LaZnPt4 (Cmmm)

This crystal was derived from LaZn5 (P6/mmm) by replacing 80% of the Zn by Pt in an ordered pattern.

How was it computed?
The geometry is from PBEsol (VASP, 450 eV cutoff) under symmetry constraints. Values from the machine-learned potential SevenNet-l3i5 follow a separate relaxation.

Computing times, on virtual CPUs of a shared server
Method | k-points | One run
PBEsol (VASP) | 9×9×10 | 5.4 min on 2 CPUs
SevenNet-l3i5 | n/a | under 1 s on 1 CPU
One run is the wall time to compute the 6-atom cell from scratch, at fixed geometry with those k-points, plus any analysis of its bands, orbitals and charges, which differs between methods.

The density of states is a broadened average over interpolated bands, and can be 20% or more from the value at the Fermi level itself.

Where are the atoms?
The crystal is orthorhombic (Cmmm). Its primitive cell in extended XYZ format, in Å:
6
Lattice="5.2272 0.1396 0 -2.4927 4.5967 0 0 0 4.4052" pbc="T T T"
Pt -1.246 2.298 2.203
Pt 0.087 3.107 0
Pt 2.648 1.629 0
Pt 2.614 0.07 2.203
Zn 1.367 2.368 2.203
La 0 0 0

What does the calculation predict?
Property | PBEsol | SevenNet-l3i5
Formation energy (eV/atom) | −0.808 | −0.816
Volume per atom (Å³) | 17.90 | 18.83
Bulk modulus (GPa) | n/a | 147
Density of states within 0.4 eV of E_F (states/eV per atom) | 0.41 | n/a

It has no band gap in PBEsol, and the states at the Fermi level are mainly Pt d.

What is known of its stability?
At 0 K, SevenNet-l3i5 finds no imaginary vibration in a supercell of 48 atoms.